Relaxed structures: BaTi2As2O

In BaTi2As2O, one Ba atom in 4 was replaced by Na, Y or La. All runs used one cell of 24 atoms, in which the atoms and the lattice relaxed.

Na substituting for Ba in BaTi2As2O (P4/mmm), 1 in 4, relaxed in PBE (GPAW):
{"group": "I4/mmm", "cell": {"a": 8.108, "c": 14.61}, "sites": [["As", "16m", 0.2495, 0.2495, 0.3722], ["Ba", "2a", 0, 0, 0], ["Ba", "4c", 0, 0.5, 0], ["Na", "2b", 0, 0, 0.5], ["O", "4d", 0, 0.5, 0.25], ["O", "4e", 0, 0, 0.2485], ["Ti", "16n", 0, 0.2497, 0.2509]]}

Y substituting for Ba in BaTi2As2O (P4/mmm), 1 in 4, relaxed in PBE (GPAW):
{"group": "I4/mmm", "cell": {"a": 8.069, "c": 14.293}, "sites": [["As", "16m", 0.2335, 0.2335, 0.3756], ["Ba", "2a", 0, 0, 0], ["Ba", "4c", 0, 0.5, 0], ["O", "4d", 0, 0.5, 0.25], ["O", "4e", 0, 0, 0.2182], ["Ti", "16n", 0, 0.2495, 0.2445], ["Y", "2b", 0, 0, 0.5]]}

La substituting for Ba in BaTi2As2O (P4/mmm), 1 in 4, relaxed in PBE (GPAW):
{"group": "I4/mmm", "cell": {"a": 8.087, "c": 14.441}, "sites": [["As", "16m", 0.2378, 0.2378, 0.3742], ["Ba", "2a", 0, 0, 0], ["Ba", "4c", 0, 0.5, 0], ["La", "2b", 0, 0, 0.5], ["O", "4d", 0, 0.5, 0.25], ["O", "4e", 0, 0, 0.2245], ["Ti", "16n", 0, 0.2495, 0.2461]]}
